Relaxed structures: V2CO

Films of V2CO with (11-20) faces were cut to different thicknesses. Each has the bulk's composition, and bare surfaces. Indices refer to the conventional cell of the ordered crystal (R-3m). On the cubic axes of the simpler crystal in which C and O aren't told apart, (11-20) is of the type {110}. The in-plane lattice was held at the bulk's, and all atoms relaxed.

V2CO (R-3m), relaxed in LDA (GPAW):
{"group": "R-3m", "cell": {"a": 2.901, "c": 14.434}, "sites": [["C", "3a", 0, 0, 0], ["O", "3b", 0, 0, 0.5], ["V", "6c", 0, 0, 0.2622]]}

The (11-20) surface of V2CO (R-3m), 4.4 Å film, relaxed in LDA (GPAW):
12
Lattice="5.0948 -0.0001 0 -1.6513 4.7449 0 0 0 15.903" pbc="T T F"
C -0.826 2.372 6.437
O 2.547 0 6.64
V 0.759 1.26 6.713
V 2.685 3.485 6.713
C 0 0 7.952
V 3.471 1.206 7.952
O 1.722 2.372 7.952
V -0.027 3.539 7.952
V 0.759 1.26 9.19
V 2.685 3.485 9.19
O 2.547 0 9.263
C -0.826 2.372 9.466

The (11-20) surface of V2CO (R-3m), 5.8 Å film, relaxed in LDA (GPAW):
16
Lattice="5.0948 -0.0001 0 -1.6513 4.7449 0 0 0 17.3545" pbc="T T F"
C -0.826 2.372 6.387
O 2.547 0 6.64
V 0.779 1.291 6.759
V 2.664 3.454 6.759
V 3.523 1.216 7.838
V -0.08 3.529 7.838
C 0 0 7.972
O 1.722 2.372 8.013
O 2.547 0 9.341
C -0.826 2.372 9.383
V 0.746 1.156 9.517
V 2.698 3.588 9.517
V 3.49 1.081 10.596
V -0.046 3.664 10.596
O 1.722 2.372 10.715
C 0 0 10.967

The (11-20) surface of V2CO (R-3m), 7.3 Å film, relaxed in LDA (GPAW):
20
Lattice="5.0948 -0.0001 0 -1.6513 4.7449 0 0 0 18.806" pbc="T T F"
C -0.826 2.372 6.359
O 2.547 0 6.675
V 0.767 1.301 6.717
V 2.677 3.444 6.717
V 3.508 1.228 7.84
V -0.064 3.517 7.84
C 0 0 7.93
O 1.722 2.372 8.023
O 2.547 0 9.403
V 0.642 1.163 9.403
C -0.826 2.372 9.403
V 2.802 3.582 9.403
O 1.722 2.372 10.783
C 0 0 10.876
V 3.508 1.228 10.966
V -0.064 3.517 10.966
O 2.547 0 12.131
V 0.767 1.301 12.089
V 2.677 3.444 12.089
C -0.826 2.372 12.447

The (11-20) surface of V2CO (R-3m), 8.7 Å film, relaxed in LDA (GPAW):
24
Lattice="5.0948 -0.0001 0 -1.6513 4.7449 0 0 0 20.2575" pbc="T T F"
C -0.826 2.372 6.355
O 2.547 0 6.683
V 0.77 1.306 6.745
V 2.674 3.439 6.745
V 3.524 1.234 7.835
V -0.08 3.511 7.835
C 0 0 7.95
O 1.722 2.372 8.034
O 2.547 0 9.432
V 0.692 1.152 9.45
C -0.826 2.372 9.355
V 2.751 3.593 9.45
V 3.577 1.221 10.808
O 1.722 2.372 10.826
V -0.134 3.524 10.808
C 0 0 10.903
O 2.547 0 12.223
C -0.826 2.372 12.307
V 0.745 1.139 12.422
V 2.698 3.606 12.422
V 3.499 1.066 13.512
V -0.056 3.679 13.512
O 1.722 2.372 13.574
C 0 0 13.903
